Relaxed structures: Zn6S5Se

Films of Zn6S5Se with (10-10) faces were cut to different thicknesses. Each has the bulk's composition, and bare surfaces. Indices refer to the conventional cell of the ordered crystal (P31m). On the hexagonal axes of the simpler crystal in which S and Se aren't told apart, (10-10) is of the type {11-20}. The in-plane lattice was held at the bulk's, and all atoms relaxed.

Zn6S5Se (P31m), relaxed in HSE06:
{"group": "P31m", "cell": {"a": 6.695, "c": 6.332}, "sites": [["S", "2b", "1/3", "2/3", 0.3747], ["S", "3c", 0, 0.3368, 0.8754], ["Se", "1a", 0, 0, 0.374], ["Zn", "1a", 0, 0, 0.9852], ["Zn", "2b", "1/3", "2/3", 0.002], ["Zn", "3c", 0, 0.3448, 0.5038]]}

The (10-10) surface of Zn6S5Se (P31m), 5.7 Å film, relaxed in HSE06:
12
Lattice="6.6952 0 0 0 6.332 0 0 0 16.9518" pbc="T T F"
S 6.58 2.325 6.438
S 2.317 5.499 6.446
Zn 1.855 3.335 6.845
Zn 0.344 0.168 6.908
Se 3.328 2.282 8.476
Zn 5.675 3.065 8.476
S 5.639 5.465 8.476
Zn 3.336 6.106 8.476
Zn 0.344 0.168 10.044
Zn 1.855 3.335 10.106
S 6.58 2.325 10.514
S 2.317 5.499 10.506

The (10-10) surface of Zn6S5Se (P31m), 5.7 Å film, relaxed in PBEsol:
12
Lattice="6.6057 0 0 0 6.2603 0 0 0 16.9518" pbc="T T F"
S 6.479 2.298 6.446
S 2.296 5.437 6.455
Zn 1.816 3.303 6.894
Zn 0.353 0.173 6.957
Se 3.3 2.247 8.476
Zn 5.622 3.033 8.476
S 5.551 5.395 8.476
Zn 3.276 6.031 8.476
Zn 0.353 0.173 9.995
Zn 1.816 3.303 10.058
S 6.479 2.298 10.506
S 2.296 5.437 10.497

The (10-10) surface of Zn6S5Se (P31m), 5.7 Å film, relaxed in r2SCAN:
12
Lattice="6.6473 0 0 0 6.2985 0 0 0 16.9518" pbc="T T F"
S 6.53 2.311 6.446
S 2.302 5.468 6.454
Zn 0.347 0.171 6.935
Zn 1.835 3.321 6.872
Se 3.312 2.266 8.476
Zn 5.644 3.051 8.476
S 5.592 5.432 8.476
Zn 3.306 6.075 8.476
Zn 0.347 0.171 10.017
Zn 1.835 3.321 10.08
S 6.53 2.311 10.506
S 2.302 5.468 10.498

The (10-10) surface of Zn6S5Se (P31m), 11.4 Å film, relaxed in HSE06:
24
Lattice="6.6952 0 0 0 6.332 0 0 0 22.6729" pbc="T T F"
S 6.605 2.361 6.374
S 2.288 5.542 6.408
Zn 1.851 3.386 6.863
Zn 0.344 0.226 6.954
Zn 5.66 3.133 8.345
Se 3.343 2.324 8.439
Zn 3.351 6.177 8.369
S 5.617 5.502 8.453
S 6.686 2.329 10.336
S 2.23 5.496 10.367
Zn 0.003 6.295 10.411
Zn 2.195 3.137 10.467
Zn 5.543 3.137 12.206
S 3.338 2.329 12.337
S 5.578 5.496 12.306
Zn 3.351 6.295 12.262
Se 6.69 2.324 14.234
S 2.269 5.502 14.22
Zn 2.312 3.133 14.328
Zn 0.003 6.177 14.304
Zn 3.691 0.226 15.719
Zn 5.198 3.386 15.81
S 3.257 2.361 16.299
S 5.635 5.542 16.265

The (10-10) surface of Zn6S5Se (P31m), 11.4 Å film, relaxed in PBEsol:
24
Lattice="6.6057 0 0 0 6.2603 0 0 0 22.6729" pbc="T T F"
S 6.505 2.333 6.418
S 2.265 5.48 6.459
Zn 1.809 3.355 6.947
Zn 0.351 0.232 7.036
Zn 5.599 3.1 8.383
Zn 3.296 6.103 8.414
Se 3.307 2.292 8.481
S 5.535 5.435 8.493
S 6.598 2.299 10.348
S 2.2 5.43 10.384
Zn 0.003 6.225 10.418
Zn 2.166 3.103 10.48
Zn 5.469 3.103 12.193
S 3.295 2.299 12.325
S 5.502 5.43 12.289
Zn 3.306 6.225 12.255
Se 0.004 2.292 14.192
S 2.233 5.435 14.18
Zn 2.297 3.1 14.29
Zn 6.599 6.103 14.259
Zn 3.654 0.232 15.637
Zn 5.112 3.355 15.725
S 5.568 5.48 16.214
S 3.202 2.333 16.255

The (10-10) surface of Zn6S5Se (P31m), 11.4 Å film, relaxed in r2SCAN:
24
Lattice="6.6473 0 0 0 6.2985 0 0 0 22.6729" pbc="T T F"
S 6.555 2.346 6.401
S 2.273 5.51 6.439
Zn 1.829 3.372 6.909
Zn 0.347 0.229 6.997
Zn 5.626 3.119 8.365
Zn 3.322 6.145 8.393
Se 3.323 2.309 8.46
S 5.574 5.47 8.472
S 6.639 2.315 10.343
S 2.214 5.464 10.377
Zn 0.003 6.263 10.415
Zn 2.18 3.122 10.474
Zn 5.504 3.122 12.199
S 3.315 2.315 12.329
S 5.537 5.464 12.296
Zn 3.326 6.263 12.258
Se 0 2.309 14.213
S 2.25 5.47 14.201
Zn 2.303 3.119 14.308
Zn 6.646 6.145 14.28
Zn 3.671 0.229 15.676
Zn 5.153 3.372 15.764
S 5.597 5.51 16.234
S 3.231 2.346 16.271

The (10-10) surface of Zn6S5Se (P31m), 17.2 Å film, relaxed in HSE06:
36
Lattice="6.6952 0 0 0 6.332 0 0 0 28.3941" pbc="T T F"
S 6.601 2.378 6.336
S 2.286 5.561 6.376
Zn 1.847 3.403 6.818
Zn 0.341 0.244 6.916
Zn 5.66 3.15 8.31
Zn 3.346 6.192 8.342
Se 3.343 2.34 8.388
S 5.615 5.519 8.414
S 6.685 2.346 10.302
S 2.231 5.514 10.344
Zn 2.193 3.157 10.409
Zn 0.005 6.312 10.366
Zn 5.547 3.152 12.184
S 3.35 2.338 12.266
S 5.569 5.506 12.255
Zn 3.348 6.309 12.26
Se 0 2.336 14.197
Zn 2.31 3.157 14.197
S 2.26 5.51 14.197
Zn 0.008 6.208 14.197
S 3.35 2.338 16.128
S 5.569 5.506 16.139
Zn 3.348 6.309 16.134
Zn 5.547 3.152 16.21
Zn 2.193 3.157 17.985
S 2.231 5.514 18.05
Zn 0.005 6.312 18.028
S 6.685 2.346 18.092
Se 3.343 2.34 20.006
S 5.615 5.519 19.98
Zn 5.66 3.15 20.084
Zn 3.346 6.192 20.052
Zn 0.341 0.244 21.478
Zn 1.847 3.403 21.576
S 2.286 5.561 22.018
S 6.601 2.378 22.058

The (10-10) surface of Zn6S5Se (P31m), 17.2 Å film, relaxed in PBEsol:
36
Lattice="6.6057 0 0 0 6.2603 0 0 0 28.3941" pbc="T T F"
S 6.5 2.35 6.419
S 2.264 5.499 6.466
Zn 1.805 3.372 6.94
Zn 0.347 0.25 7.037
Zn 5.6 3.117 8.387
Zn 3.291 6.117 8.426
Se 3.307 2.308 8.467
S 5.532 5.452 8.494
S 6.597 2.316 10.353
S 2.2 5.448 10.399
Zn 0.005 6.242 10.414
Zn 2.164 3.121 10.459
Zn 5.472 3.12 12.207
S 3.306 2.309 12.291
S 5.494 5.442 12.28
Zn 3.304 6.241 12.287
Se 0 2.308 14.197
Zn 2.283 3.125 14.197
S 2.232 5.446 14.197
Zn 0.009 6.135 14.197
S 3.306 2.309 16.103
S 5.494 5.442 16.114
Zn 3.304 6.241 16.107
Zn 5.472 3.12 16.187
Zn 2.164 3.121 17.935
S 6.597 2.316 18.042
S 2.2 5.448 17.995
Zn 0.005 6.242 17.98
Se 3.307 2.308 19.927
S 5.532 5.452 19.9
Zn 5.6 3.117 20.007
Zn 3.291 6.117 19.968
Zn 0.347 0.25 21.357
Zn 1.805 3.372 21.454
S 2.264 5.499 21.928
S 6.5 2.35 21.975

The (10-10) surface of Zn6S5Se (P31m), 17.2 Å film, relaxed in r2SCAN:
36
Lattice="6.6473 0 0 0 6.2985 0 0 0 28.3941" pbc="T T F"
S 6.55 2.363 6.384
S 2.272 5.529 6.428
Zn 1.825 3.389 6.885
Zn 0.344 0.246 6.98
Se 3.323 2.324 8.43
Zn 5.626 3.135 8.351
Zn 3.318 6.159 8.386
S 5.571 5.486 8.455
S 6.638 2.332 10.33
Zn 2.178 3.141 10.436
S 2.215 5.483 10.374
Zn 0.005 6.281 10.392
Zn 5.507 3.138 12.197
S 3.327 2.324 12.279
S 5.529 5.476 12.268
Zn 3.324 6.278 12.274
Se 0 2.323 14.197
Zn 2.295 3.143 14.197
S 2.245 5.479 14.197
Zn 0.009 6.176 14.197
S 3.327 2.324 16.115
S 5.529 5.476 16.126
Zn 3.324 6.278 16.12
Zn 5.507 3.138 16.197
Zn 2.178 3.141 17.958
S 2.215 5.483 18.02
Zn 0.005 6.281 18.002
S 6.638 2.332 18.064
S 5.571 5.486 19.939
Se 3.323 2.324 19.964
Zn 5.626 3.135 20.043
Zn 3.318 6.159 20.008
Zn 0.344 0.246 21.414
Zn 1.825 3.389 21.509
S 6.55 2.363 22.01
S 2.272 5.529 21.966
